Relaxed structures: W7MoN8

One point defect at a time was put into W7MoN8: N vacancy (site 3 of 3); W vacancy (site 3 of 4). The perfect cell has 32 atoms. Its lattice was held, and the atoms relaxed.

A neutral N vacancy (site 3 of 3) in W7MoN8 (P2), 32-atom cell, relaxed in r2SCAN:
31
Lattice="2.8482 -5.787 0 5.6963 0 4.9414 -5.6963 0 4.9414" pbc="T T T"
N 1.447 -4.306 1.624
N 1.391 -1.458 1.649
W 2.847 -5.78 2.482
Mo 5.686 -5.752 2.487
W -0.001 -2.904 2.459
W 2.857 -2.874 2.471
Mo -2.848 -0.002 2.484
N 0.002 -4.306 4.122
N 2.856 -4.337 4.129
N -2.857 -1.48 4.129
N 0.003 -1.446 4.108
N 2.851 -1.385 4.119
W 4.293 -5.756 4.936
W 7.106 -5.77 4.941
W -1.421 -2.895 4.942
W 1.426 -2.879 4.94
W 4.281 -2.912 4.93
W 7.103 -2.932 4.926
W -4.262 -0.014 4.936
W -1.438 0.001 4.935
N -1.417 -4.316 6.588
N 1.416 -4.333 6.585
N 4.248 -4.32 6.562
N -1.411 -1.465 6.596
N 1.435 -1.477 6.593
N 4.283 -1.466 6.59
W 0.008 -2.931 7.427
W 2.845 -2.897 7.417
W -0.002 -0.009 7.419
N -0.001 -1.508 9.042
N 2.841 -4.365 9.072

A neutral N vacancy (site 3 of 3) in W7MoN8 (P2), 32-atom cell, relaxed in PBEsol:
31
Lattice="2.8395 -5.748 0 5.679 0 4.9221 -5.679 0 4.9221" pbc="T T T"
N 1.441 -4.284 1.616
N 1.39 -1.447 1.643
W -0.002 -2.886 2.45
W 2.839 -5.741 2.47
Mo 5.67 -5.724 2.47
W 2.847 -2.856 2.461
Mo -2.837 0 2.468
N 0.002 -4.288 4.107
N 2.851 -4.305 4.112
N -2.845 -1.461 4.113
N 0.002 -1.436 4.093
N 2.842 -1.373 4.102
W 1.411 -5.746 4.919
W 4.273 -5.725 4.92
W 7.089 -5.737 4.924
W -1.419 -2.878 4.922
W 1.423 -2.863 4.921
W 4.265 -2.887 4.914
W 7.087 -2.904 4.91
W -4.254 -0.011 4.92
N 4.238 -4.295 6.535
N -1.411 -4.292 6.566
N 1.41 -4.306 6.564
N -1.408 -1.452 6.57
N 1.43 -1.459 6.567
N 4.269 -1.451 6.565
W 0.008 -2.905 7.393
W 2.837 -2.875 7.387
W -0.003 -0.007 7.387
N 2.828 -4.336 9.034
N -0.001 -1.499 9.008

A neutral W vacancy (site 3 of 4) in W7MoN8 (P2), 32-atom cell, relaxed in r2SCAN:
31
Lattice="2.8482 -5.787 0 5.6963 0 4.9414 -5.6963 0 4.9414" pbc="T T T"
N 1.436 -4.297 1.649
N 1.396 -1.459 1.641
W 2.847 -5.765 2.455
W 0.002 -2.908 2.469
W 2.847 -2.837 2.471
N 2.875 -4.362 4.117
N 5.712 -4.402 4.145
N -0.004 -4.288 4.147
N -2.875 -1.483 4.13
N 0.001 -1.454 4.121
N 2.87 -1.522 4.152
W 1.415 -5.782 4.949
W 4.295 -2.905 4.935
W 7.096 -2.893 4.932
W -1.453 -5.773 4.957
W -1.403 -2.882 4.976
W 1.401 -2.892 4.981
W 1.468 -0.011 4.952
W 4.263 -0.002 4.968
N -1.456 -4.368 6.561
N 1.463 -4.371 6.559
N 4.277 -4.326 6.585
N 4.286 -1.482 6.589
N -1.434 -1.4 6.557
N 1.424 -1.407 6.559
Mo 0.014 -5.656 7.371
W 2.849 -2.935 7.409
W -0.011 -0.101 7.375
Mo 2.857 -0.04 7.406
N 2.821 -4.326 9.061
N -0.013 -1.356 9.07

A neutral W vacancy (site 3 of 4) in W7MoN8 (P2), 32-atom cell, relaxed in PBEsol:
31
Lattice="2.8395 -5.748 0 5.679 0 4.9221 -5.679 0 4.9221" pbc="T T T"
N 1.427 -4.278 1.643
N 1.395 -1.436 1.635
W 2.839 -5.727 2.452
W 0.001 -2.888 2.464
W 2.839 -2.821 2.458
N 5.692 -4.36 4.122
N -0.004 -4.27 4.131
N 2.866 -4.321 4.101
N -2.868 -1.471 4.113
N 2.863 -1.492 4.127
N 0.001 -1.441 4.109
W -1.443 -5.738 4.933
W 1.411 -5.745 4.926
W 4.285 -2.88 4.914
W 7.071 -2.876 4.912
W 1.458 -0.009 4.93
W 4.25 -0.002 4.94
W -1.405 -2.866 4.954
W 1.403 -2.873 4.956
N -1.447 -4.332 6.54
N 1.452 -4.341 6.536
N -1.427 -1.399 6.534
N 1.421 -1.41 6.538
N 4.265 -4.309 6.558
N 4.274 -1.462 6.565
Mo 0.01 -5.625 7.352
W 2.841 -2.911 7.378
W -0.008 -0.1 7.352
Mo 2.843 -0.031 7.384
N 2.813 -4.304 9.023
N -0.011 -1.364 9.031
